Computed properties of Mg3Cd3As4 (P-42m)

Mg3Cd3As4 was modelled from Mg3Cd3P4 (P-42m; itself made from Cd3As2 by substitution) by replacing P by As.

Method
The geometry is from PBEsol (VASP, 450 eV cutoff) under symmetry constraints. Single-point runs followed with the hybrid PBE0 (VASP). Values from the machine-learned potential PET-OMat-S follow a separate relaxation.

Computing times, on virtual CPUs of a shared server
Method | k-points | One run
PBEsol (VASP) | 4×4×4 | not given
TASK (GPAW) | 4×4×4 | 2.9 min on 2 CPUs
PBE0 (VASP) | 2×2×3 | not given
PET-OMat-S | n/a | under 1 s on 1 CPU
One run is the wall time to compute the 10-atom cell from scratch, at fixed geometry with those k-points, plus any analysis of its bands, orbitals and charges, which differs between methods.

A machine-learned potential finds that this structure, once disturbed, distorts and gains at least 116 meV per atom.

Structure
The crystal is tetragonal (P-42m). Its primitive cell in JSON:
{"lattice_angstrom": [[6.2752, 0.0, 0.0], [0.0, 6.2752, 0.0], [0.0, 0.0, 6.1717]], "species": ["Mg", "Mg", "Mg", "As", "As", "As", "As", "Cd", "Cd", "Cd"], "fractional": [[0.5, 0.5, 0.0], [0.0, 0.5, 0.0], [0.5, 0.0, 0.0], [0.2486, 0.2486, 0.7629], [0.7514, 0.7514, 0.7629], [0.7514, 0.2486, 0.2371], [0.2486, 0.7514, 0.2371], [0.5, 0.0, 0.5], [0.0, 0.0, 0.5], [0.0, 0.5, 0.5]]}

Stability
At 0 K, PBEsol finds it unstable, with imaginary vibration at the zone centre (down to 51i cm⁻¹).

Properties
Property | Method and value
Band gap (eV) | PBEsol gives 0.00, PBE0 gives 1.16
Formation energy (eV/atom) | PBEsol gives −0.157, PET-OMat-S gives −0.176
Volume per atom (Å³) | PBEsol gives 24.30, PET-OMat-S gives 25.58
Highest TO phonon at Γ (cm⁻¹) | PBEsol gives 307, PET-OMat-S gives 279

It has no band gap in PBEsol.